Relaxed structures: TaWMo4P6

One point defect at a time was put into TaWMo4P6: P vacancy (site 1 of 2); Mo vacancy (site 2 of 4). The perfect cell has 36 atoms. Its lattice was held, and the atoms relaxed.

TaWMo4P6 (P1), relaxed in r2SCAN:
36
Lattice="2.8137 1.6245 6.4088 -5.6275 -3.249 6.4088 8.4412 -4.8735 0" pbc="T T T"
Ta 5.628 -3.249 0
W 0 0 0.002
Mo 2.814 -4.873 3.207
Mo 0 -3.249 3.206
Mo 5.627 -3.249 3.206
Mo 2.814 -1.624 3.201
Mo 0 0 3.207
P 4.682 -4.858 4.796
P 1.866 -3.264 4.796
P 7.494 -3.264 4.796
P -0.92 -1.626 4.796
P 4.707 -1.626 4.796
P 1.868 0.016 4.796
Mo 2.813 -4.873 6.407
W 0 -3.249 6.411
W 5.627 -3.249 6.411
Ta -2.814 -1.624 6.409
Ta 2.814 -1.624 6.409
Mo 0 0.001 6.407
P 1.894 -6.497 8.022
P -0.948 -4.859 8.022
P 4.68 -4.859 8.022
P -3.759 -3.265 8.022
P 1.868 -3.265 8.022
P 7.496 -3.265 8.022
P -0.92 -1.624 8.022
P 4.707 -1.624 8.022
P 1.866 0.015 8.022
Mo 2.814 -4.873 9.61
Mo 0 -3.249 9.615
Mo -2.814 -1.625 9.615
Mo 0 0 9.61
P 4.707 -4.875 11.205
P 1.868 -3.234 11.205
P -0.947 -1.639 11.204
Mo 0 -3.248 12.816

TaWMo4P6 (P1), relaxed in PBEsol:
36
Lattice="2.7893 1.6104 6.3969 -5.5786 -3.2208 6.3969 8.368 -4.8312 0" pbc="T T T"
Ta 5.579 -3.221 0
W 0 0 0.002
Mo 2.789 -4.831 3.2
Mo 0 -3.221 3.199
Mo 5.578 -3.221 3.199
Mo -2.789 -1.61 3.197
Mo 2.79 -1.61 3.197
Mo 0 0 3.2
P 4.64 -4.817 4.785
P 1.851 -3.236 4.785
P 7.43 -3.236 4.785
P -0.912 -1.61 4.785
P 4.666 -1.61 4.785
P 1.851 0.014 4.785
Mo 2.789 -4.831 6.395
Mo 8.367 -4.831 6.395
W 0 -3.22 6.399
W 5.578 -3.22 6.399
Ta -2.789 -1.61 6.397
Ta 2.789 -1.61 6.397
P 1.877 -6.439 8.009
P -0.941 -4.818 8.009
P 4.638 -4.818 8.009
P -3.725 -3.237 8.009
P 1.854 -3.237 8.009
P 7.432 -3.237 8.009
P -0.913 -1.608 8.009
P 4.666 -1.608 8.009
P 1.849 0.013 8.009
Mo 2.79 -4.831 9.594
Mo 0 -3.221 9.597
Mo -2.79 -1.61 9.595
P 4.666 -4.831 11.182
P 1.851 -3.206 11.182
P -0.938 -1.626 11.181
Mo 0 -3.22 12.792

A neutral P vacancy (site 1 of 2) in TaWMo4P6 (P1), 36-atom cell, relaxed in r2SCAN:
35
Lattice="2.8137 1.6245 6.4088 -5.6275 -3.249 6.4088 8.4412 -4.8735 0" pbc="T T T"
Mo 5.642 -6.481 3.211
Mo 8.424 -4.855 3.225
Mo 5.607 -3.242 3.241
Mo 2.821 -1.618 3.197
P 7.489 -3.249 4.742
P 4.668 -4.832 4.802
P 1.877 -3.268 4.778
P -0.899 -1.612 4.791
P 4.704 -1.64 4.816
P 1.853 0.004 4.784
Ta 0.035 -6.51 6.419
Ta 5.619 -6.496 6.4
Mo -2.804 -4.869 6.419
Mo 2.807 -4.879 6.357
Mo 8.439 -4.852 6.415
W 0.008 -3.252 6.404
W 5.654 -3.251 6.427
Ta 2.804 -1.626 6.417
P -0.908 -4.876 8.037
P 4.621 -4.881 8.017
P 1.881 -3.33 8.013
P -3.823 -3.244 8.015
P 7.533 -3.245 8.041
P -0.919 -1.621 8.031
P 4.713 -1.628 8.027
P 1.876 0.079 8.021
Mo 5.598 -6.493 9.596
Mo 0.017 -3.268 9.619
Mo 5.626 -3.271 9.599
Mo 2.804 -1.63 9.596
Mo 2.814 -4.871 9.657
P 4.719 -4.871 11.237
P 1.886 -3.252 11.219
P -0.961 -1.654 11.198
W -2.824 -1.631 12.763

A neutral P vacancy (site 1 of 2) in TaWMo4P6 (P1), 36-atom cell, relaxed in PBEsol:
35
Lattice="2.7893 1.6104 6.3969 -5.5786 -3.2208 6.3969 8.368 -4.8312 0" pbc="T T T"
Mo 5.592 -6.427 3.209
Mo 8.347 -4.804 3.215
Mo 5.57 -3.212 3.232
Mo 2.796 -1.602 3.192
P 7.427 -3.219 4.749
P 4.626 -4.789 4.79
P 1.862 -3.241 4.764
P -0.889 -1.594 4.779
P 4.664 -1.625 4.805
P 1.835 0.005 4.774
Mo 2.778 -4.843 6.347
Ta 0.047 -6.452 6.414
Ta 5.573 -6.44 6.387
Mo -2.78 -4.826 6.409
Mo 8.367 -4.812 6.406
W 0.008 -3.224 6.392
W 5.601 -3.224 6.419
Ta 2.778 -1.612 6.405
P -0.902 -4.835 8.023
P 4.577 -4.84 8.001
P 1.868 -3.303 8
P -3.789 -3.217 8.002
P 7.47 -3.215 8.03
P -0.911 -1.606 8.018
P 4.669 -1.61 8.014
P 1.86 0.077 8.009
Mo 5.552 -6.438 9.577
Mo 2.782 -4.841 9.631
Mo 0.017 -3.238 9.602
Mo 5.577 -3.242 9.578
Mo 2.778 -1.616 9.577
P 4.672 -4.828 11.2
P 1.871 -3.231 11.196
P -0.952 -1.64 11.177
W 5.564 -6.44 12.745

A neutral Mo vacancy (site 2 of 4) in TaWMo4P6 (P1), 36-atom cell, relaxed in r2SCAN:
35
Lattice="2.8137 1.6245 6.4088 -5.6275 -3.249 6.4088 8.4412 -4.8735 0" pbc="T T T"
Mo 5.631 -6.491 3.217
Mo 2.82 -4.885 3.216
Mo 8.431 -4.875 3.191
Mo 5.642 -3.266 3.205
Mo -0.009 -3.229 3.207
Mo 2.802 -1.621 3.201
P 4.641 -4.848 4.782
P 1.875 -3.301 4.771
P 7.505 -3.282 4.791
P -0.918 -1.607 4.788
P 4.704 -1.638 4.798
P 1.852 0.006 4.783
Mo -2.818 -4.869 6.406
W -0.029 -3.226 6.412
W 5.656 -3.234 6.423
Ta -2.805 -1.634 6.409
Ta 2.809 -1.615 6.407
Mo -0.001 -0.004 6.407
W 2.816 1.589 6.412
P 1.927 -6.461 8.03
P -0.935 -4.856 8.019
P 4.636 -4.87 8.028
P -3.764 -3.258 8.014
P 1.88 -3.298 8.05
P 7.52 -3.273 8.027
P -0.921 -1.608 8.038
P 4.697 -1.626 8.012
P 1.847 0.006 8.028
Mo 5.622 -6.497 9.616
Mo 2.822 -4.882 9.599
Mo -0.001 -3.236 9.615
P 4.753 -4.85 11.196
P 1.874 -3.219 11.215
P -0.959 -1.634 11.213
Ta 2.809 -4.875 12.805

A neutral Mo vacancy (site 2 of 4) in TaWMo4P6 (P1), 36-atom cell, relaxed in PBEsol:
35
Lattice="2.7893 1.6104 6.3969 -5.5786 -3.2208 6.3969 8.368 -4.8312 0" pbc="T T T"
Mo 5.579 -6.432 3.214
Mo 8.357 -4.829 3.183
Mo -0.005 -3.208 3.199
Mo 5.593 -3.239 3.198
Mo 2.778 -1.612 3.197
P 4.582 -4.806 4.784
P 1.868 -3.289 4.773
P 7.441 -3.253 4.78
P -0.907 -1.594 4.775
P 4.664 -1.622 4.783
P 1.836 0.008 4.77
Mo -2.793 -4.826 6.395
W -0.024 -3.199 6.402
W 5.604 -3.21 6.408
Ta -2.782 -1.617 6.395
Ta 2.782 -1.604 6.393
Mo -0.001 -0.005 6.395
W 2.79 1.578 6.401
P 1.917 -6.387 8.005
P -0.929 -4.816 8.01
P 4.576 -4.829 7.996
P 1.876 -3.284 8.023
P -3.728 -3.23 8.004
P 7.454 -3.245 8.013
P -0.915 -1.592 8.027
P 4.655 -1.61 7.998
P 1.83 0.003 8.018
Mo 5.568 -6.431 9.597
Mo 2.803 -4.837 9.593
Mo 0.003 -3.21 9.596
Mo 5.581 -3.235 9.596
P 4.721 -4.789 11.193
P 1.857 -3.193 11.193
P -0.951 -1.622 11.187
Ta 2.789 -4.833 12.785
